Computed properties of BaAlGaO3Br2 (P-62c)

This crystal was derived from BaAlBO3F2 (P-62c) by replacing B by Ga, then replacing F by Br.

How was it computed?
The geometry is from PBEsol (VASP, 520 eV cutoff) under symmetry constraints. Single-point runs followed with the hybrid PBE0@PBE (GPAW). Values from the machine-learned potential SevenNet-0 follow a separate relaxation.

Computing times, on virtual CPUs of a shared server
Method | k-points | One run
PBEsol (VASP) | 6×6×3 | not given
PBE0@PBE (GPAW) | 3×3×2 | 2.9 min on 6 CPUs
SevenNet-0 | n/a | under 1 s on 1 CPU
One run is the wall time to compute the 16-atom cell from scratch, at fixed geometry with those k-points, plus any analysis of its bands, orbitals and charges, which differs between methods.

The cell's proportions changed by 27% as it relaxed. A machine-learned potential finds that this structure, once disturbed, distorts and gains at least 106 meV per atom. The formation energy's elemental references include the Br2 molecule.

Where are the atoms?
The crystal is hexagonal (P-62c). Its primitive cell in extended XYZ format, in Å:
16
Lattice="-2.8151 4.8758 0 -2.8151 -4.8758 0 0 0 10.8492" pbc="T T T"
Ga -2.815 1.625 8.137
Ga -2.815 -1.625 2.712
O -4.563 1.773 2.712
O -1.813 -3.066 8.137
O -1.813 3.066 2.712
O -4.563 -1.773 8.137
O -2.068 -0.037 8.137
O -2.068 0.037 2.712
Br -2.815 -1.625 5.447
Br -2.815 1.625 5.402
Br -2.815 1.625 0.023
Br -2.815 -1.625 10.827
Al -2.815 -1.625 8.137
Al -2.815 1.625 2.712
Ba 0 0 5.425
Ba 0 0 0

What is known of its stability?
At 0 K, SevenNet-0 finds it unstable, with imaginary vibration at the zone centre (down to 98i cm⁻¹).

What does the calculation predict?
Property | Method and value
Band gap (eV) | PBEsol gives 2.67, PBE0@PBE gives 4.63
Formation energy (eV/atom) | PBEsol gives −2.176, SevenNet-0 gives −2.124
Volume per atom (Å³) | PBEsol gives 18.61, SevenNet-0 gives 20.48
Bulk modulus (GPa) | SevenNet-0 gives 37